Relaxed structures: SnPb2Si3Ge6

One point defect at a time was put into SnPb2Si3Ge6: Pb-on-Si antisite (next to 3 Ge and 1 Pb); Pb vacancy. The perfect cell has 36 atoms. Its lattice was held, and the atoms relaxed.

SnPb2Si3Ge6 (P31m), relaxed in PBEsol:
{"group": "P31m", "cell": {"a": 7.171, "c": 6.89}, "sites": [["Ge", "3c", 0, 0.3269, 0.4154], ["Ge", "3c", 0, 0.3316, 0.0571], ["Pb", "2b", "1/3", "2/3", 0.5719], ["Si", "1a", 0, 0, 0.9495], ["Si", "2b", "1/3", "2/3", 0.9596], ["Sn", "1a", 0, 0, 0.57]]}

A neutral Pb-on-Si antisite (next to 3 Ge and 1 Pb) in SnPb2Si3Ge6 (P31m), 36-atom cell, relaxed in r2SCAN:
{"group": "R3", "cell": {"a": 12.457, "c": 20.718}, "sites": [["Ge", "9b", 0.0926, 0.5472, 0.6898], ["Ge", "9b", 0.1039, 0.5553, 0.4701], ["Ge", "9b", 0.1055, 0.5554, 0.8077], ["Ge", "9b", 0.1083, 0.555, 0.3519], ["Ge", "9b", 0.1087, 0.8844, 0.472], ["Ge", "9b", 0.1102, 0.5561, 0.0193], ["Pb", "3a", 0, 0, 0.1888], ["Pb", "3a", 0, 0, 0.5238], ["Pb", "3a", 0, 0, 0.845], ["Pb", "3a", 0, 0, 0.984], ["Pb", "9b", 0.0021, 0.3343, 0.5247], ["Si", "3a", 0, 0, 0.3188], ["Si", "3a", 0, 0, 0.6531], ["Si", "9b", 0.0015, 0.6652, 0.9831], ["Si", "9b", 0.0016, 0.3366, 0.9865], ["Sn", "9b", 0.001, 0.6673, 0.5238]]}

A neutral Pb-on-Si antisite (next to 3 Ge and 1 Pb) in SnPb2Si3Ge6 (P31m), 36-atom cell, relaxed in PBEsol:
{"group": "R3", "cell": {"a": 12.421, "c": 20.671}, "sites": [["Ge", "9b", 0.0928, 0.5473, 0.6895], ["Ge", "9b", 0.1029, 0.5549, 0.4695], ["Ge", "9b", 0.1055, 0.5553, 0.8077], ["Ge", "9b", 0.1083, 0.5549, 0.3511], ["Ge", "9b", 0.1086, 0.8846, 0.4718], ["Ge", "9b", 0.1103, 0.5562, 0.0188], ["Pb", "3a", 0, 0, 0.1895], ["Pb", "3a", 0, 0, 0.5247], ["Pb", "3a", 0, 0, 0.8438], ["Pb", "3a", 0, 0, 0.9833], ["Pb", "9b", 0.0024, 0.3345, 0.5252], ["Si", "3a", 0, 0, 0.3194], ["Si", "3a", 0, 0, 0.6541], ["Si", "9b", 0.0015, 0.6651, 0.9835], ["Si", "9b", 0.0017, 0.3317, 0.3203], ["Sn", "9b", 0.0012, 0.6675, 0.5244]]}

A neutral Pb vacancy in SnPb2Si3Ge6 (P31m), 36-atom cell, spin-polarized, relaxed in r2SCAN:
{"group": "R3", "cell": {"a": 12.457, "c": 20.718}, "sites": [["Ge", "9b", 0.0731, 0.9159, 0.8103], ["Ge", "9b", 0.1047, 0.5526, 0.1377], ["Ge", "9b", 0.1066, 0.5597, 0.8052], ["Ge", "9b", 0.1076, 0.8899, 0.69], ["Ge", "9b", 0.1078, 0.8906, 0.0186], ["Ge", "9b", 0.1092, 0.5554, 0.0185], ["Pb", "3a", 0, 0, 0.1901], ["Pb", "3a", 0, 0, 0.5221], ["Pb", "9b", 0.0082, 0.3512, 0.5227], ["Si", "3a", 0, 0, 0.3194], ["Si", "3a", 0, 0, 0.6498], ["Si", "3a", 0, 0, 0.9721], ["Si", "9b", 0.0022, 0.3336, 0.6536], ["Si", "9b", 0.0024, 0.6682, 0.6503], ["Sn", "9b", 0.0017, 0.6813, 0.856]]}

A neutral Pb vacancy in SnPb2Si3Ge6 (P31m), 36-atom cell, spin-polarized, relaxed in PBEsol:
{"group": "R3", "cell": {"a": 12.421, "c": 20.671}, "sites": [["Ge", "9b", 0.069, 0.9167, 0.8109], ["Ge", "9b", 0.1028, 0.5503, 0.1374], ["Ge", "9b", 0.1058, 0.5597, 0.8044], ["Ge", "9b", 0.1073, 0.8898, 0.6905], ["Ge", "9b", 0.1075, 0.8912, 0.0172], ["Ge", "9b", 0.1091, 0.5553, 0.0178], ["Pb", "3a", 0, 0, 0.1908], ["Pb", "3a", 0, 0, 0.5221], ["Pb", "9b", 0.0074, 0.3544, 0.5234], ["Si", "3a", 0, 0, 0.3204], ["Si", "3a", 0, 0, 0.6503], ["Si", "3a", 0, 0, 0.9678], ["Si", "9b", 0.0023, 0.3334, 0.6544], ["Si", "9b", 0.0024, 0.668, 0.6511], ["Sn", "9b", 0.0027, 0.6826, 0.8567]]}
